Relaxed structures: NiSi3P4

One point defect at a time was put into NiSi3P4: Ni vacancy; Si interstitial; Li interstitial. The perfect cell has 32 atoms. Its lattice was held, and the atoms relaxed.

NiSi3P4 (I-42m), relaxed in LDA (GPAW):
{"group": "I-42m", "cell": {"a": 5.134, "c": 10.299}, "sites": [["Ni", "2a", 0, 0, 0], ["P", "8i", 0.2403, 0.2403, 0.8819], ["Si", "2b", 0, 0, 0.5], ["Si", "4d", 0, 0.5, 0.25]]}

A neutral Si interstitial in NiSi3P4 (I-42m), 32-atom cell, relaxed in LDA (GPAW):
33
Lattice="5.1341 -5.1341 0 -5.1341 -5.1341 0 0 -5.1341 -10.2991" pbc="T T T"
Si 2.3 -7.568 -10.241
Si -2.482 -8.126 -10.134
P 3.642 -9.08 -9.168
P 0.843 -6.27 -9.164
P 1.275 -11.782 -9.069
P -1.074 -9.407 -9.045
Si -0.1 -13.055 -7.811
Si -2.675 -10.471 -7.805
Si 2.427 -10.351 -7.728
Si -0.112 -7.798 -7.75
P -1.302 -11.693 -6.493
P -3.905 -9.154 -6.388
P 1.287 -8.923 -6.36
P -1.562 -6.667 -6.392
Si -0.27 -5.247 -5.199
Si -0.126 -10.236 -5.064
Ni -2.601 -8.08 -5.058
Ni 2.454 -7.491 -5.115
Si 2.774 -5.265 -4.211
P 0.831 -6.727 -3.951
P -3.874 -6.58 -3.977
P -1.517 -3.821 -3.983
P -0.764 -8.365 -3.892
Si -2.694 -5.195 -2.57
Si -0.108 -2.667 -2.63
Si -1.747 -9.444 -2.106
Si 1.11 -6.758 -1.722
P 3.535 -6.713 -1.318
P -1.425 -6.507 -1.285
P 1.235 -3.876 -1.269
P 1.131 -9.049 -1.222
Ni 4.654 -5.089 -0.394
Ni 0.175 -5.447 -0.202

A neutral Li interstitial in NiSi3P4 (I-42m), 32-atom cell, relaxed in LDA (GPAW):
33
Lattice="5.1341 -5.1341 0 -5.1341 -5.1341 0 0 -5.1341 -10.2991" pbc="T T T"
Si -2.567 -7.701 -10.285
Ni 0 -5.134 -10.295
Si 2.567 -7.701 -10.194
P 1.22 -11.488 -9.101
P 3.919 -9.053 -9.056
P -1.22 -9.048 -9.101
P 1.215 -6.349 -9.056
Si 0.009 -12.825 -7.73
Si -2.557 -10.259 -7.73
Si 2.557 -10.277 -7.73
Si -0.009 -7.711 -7.73
P -1.331 -11.599 -6.378
P -3.785 -8.919 -6.382
P 1.331 -8.937 -6.378
P -1.349 -6.483 -6.382
Si 0 -10.268 -5.166
Ni -2.567 -7.701 -5.15
Ni 2.567 -7.701 -5.161
Si 0 -5.134 -5.217
P -1.331 -8.937 -3.955
P -3.803 -6.465 -3.955
P 1.346 -6.48 -3.95
P -1.346 -3.788 -3.95
Si -0.008 -7.753 -2.574
Si -2.619 -5.142 -2.574
Li 0 -5.134 -2.588
Si 2.619 -5.126 -2.574
Si 0.008 -2.515 -2.574
P 1.234 -9.034 -1.196
P -1.29 -6.424 -1.192
P 3.9 -6.368 -1.196
P 1.29 -3.844 -1.192
Ni 0 -5.134 -0.064
